Relaxed structures: Li2TiF6

One point defect at a time was put into Li2TiF6: Ti-on-Li antisite; F vacancy (site 1 of 2); F vacancy (site 2 of 2). The perfect cell has 36 atoms. Its lattice was held, and the atoms relaxed.

A neutral F vacancy (site 1 of 2) in Li2TiF6 (P42/mnm), 36-atom cell, spin-polarized, relaxed in PBE:
35
Lattice="-4.7185 0 -4.7185 -4.7185 0 4.7185 0 9.0587 -4.7185" pbc="T T T"
F -3.312 5.923 -6.209
F -5.732 4.508 -5.732
F -5.725 7.53 -5.725
Ti -4.818 8.844 -4.818
Ti -4.71 0.041 -4.71
Li -4.717 3.052 -4.717
Li -4.697 5.867 -4.697
F -3.856 7.499 -3.856
F -3.778 1.402 -3.778
F -8.497 7.742 -3.779
F -3.705 4.471 -3.705
F -6.103 0.08 -3.36
F -6.204 3.096 -3.274
F -6.209 5.923 -3.312
F -1.465 5.908 -3.292
Li -2.463 7.585 -2.463
Ti -7.131 4.529 -2.413
Ti -2.356 4.527 -2.356
Li -2.34 1.515 -2.34
Li -7.037 7.561 -2.318
Li -6.816 1.52 -2.097
F -7.992 3.096 -1.485
F -3.292 5.908 -1.465
F -8.079 0.08 -1.384
F -3.263 3.134 -1.428
F -3.32 0.061 -1.2
F -5.779 4.577 -1.061
F -0.892 1.437 -0.892
F -5.604 7.676 -0.885
F -5.47 1.494 -0.752
Li -4.846 3.234 -0.128
Li -4.749 6.031 -0.031
F -3.752 4.507 0.966
F -5.918 0.061 1.399
F -6.146 3.134 1.455

A neutral F vacancy (site 2 of 2) in Li2TiF6 (P42/mnm), 36-atom cell, spin-polarized, relaxed in PBE:
{"group": "Imm2", "cell": {"a": 6.673, "b": 18.117, "c": 6.673}, "sites": [["F", "2a", 0, 0, 0.1626], ["F", "2b", 0, 0.5, 0.2101], ["F", "2b", 0, 0.5, 0.7806], ["F", "4d", 0, 0.174, 0.8129], ["F", "4d", 0, 0.1741, 0.1997], ["F", "4d", 0, 0.3296, 0.1979], ["F", "4d", 0, 0.3297, 0.8113], ["F", "8e", 0.1869, 0.0737, 0.5078], ["F", "8e", 0.1971, 0.4235, 0.4928], ["F", "8e", 0.2153, 0.2492, 0.5057], ["Li", "4d", 0, 0.0954, 0.0078], ["Li", "4d", 0, 0.17, 0.5127], ["Li", "4d", 0, 0.3304, 0.502], ["Li", "4d", 0, 0.4203, 0.0038], ["Ti", "2a", 0, 0, 0.4356], ["Ti", "2b", 0, 0.5, 0.4942], ["Ti", "4d", 0, 0.2531, 0.0054]]}
